AuZn8 (I4/mmm)

AuZn8 was built from AuAg8 (I4/mmm) by replacing Ag by Zn.

How was it computed?
The geometry is from r2SCAN (VASP, 520 eV cutoff) under symmetry constraints. Values from the machine-learned potential PET-MAD-S 1.6 follow a separate relaxation.

Computing times, on virtual CPUs of a shared Intel Xeon server
Method | k-points | One run
r2SCAN (VASP) | 9×9×9 | not given
r2SCAN (GPAW) | 9×9×9 | 15 min on 8 CPUs
rMS-RPBEl (VASP) | 9×9×9 | not given
PET-MAD-S 1.6 | n/a | under 1 s on 1 CPU
One run is the wall time to compute the 9-atom cell from scratch, at fixed geometry with those k-points, plus any analysis of its bands, orbitals and charges, which differs between methods.

The density of states is a broadened average over interpolated bands, and can be 20% or more from the value at the Fermi level itself.

Where are the atoms?
The crystal is tetragonal (I4/mmm). Its primitive cell in JSON:
{"lattice_angstrom": [[4.1264, -4.1264, 1.9259], [-4.1264, 4.1264, 1.9259], [-4.1264, -4.1264, -1.9259]], "species": ["Zn", "Zn", "Zn", "Zn", "Zn", "Zn", "Zn", "Zn", "Au"], "fractional": [[0.33, 0.33, 0.66], [0.67, 0.67, 0.34], [0.33, 0.67, 0.0], [0.67, 0.33, 0.0], [0.0, 0.3369, 0.3369], [0.0, 0.6631, 0.6631], [0.3369, 0.0, 0.3369], [0.6631, 0.0, 0.6631], [0.0, 0.0, 0.0]]}

What is known of its stability?
At 0 K, PET-MAD-S 1.6 finds no imaginary vibration in a supercell of 72 atoms.

What does the calculation predict?
Property | r2SCAN | PET-MAD-S 1.6
Formation energy (eV/atom) | −0.031 | −0.061
Volume per atom (Å³) | 14.57 | 14.57
Bulk modulus (GPa) | n/a | 85
Density of states at E_F (states/eV per atom) | 0.30 | n/a

It has no band gap in r2SCAN, and the states at the Fermi level are mainly Zn s and Zn p.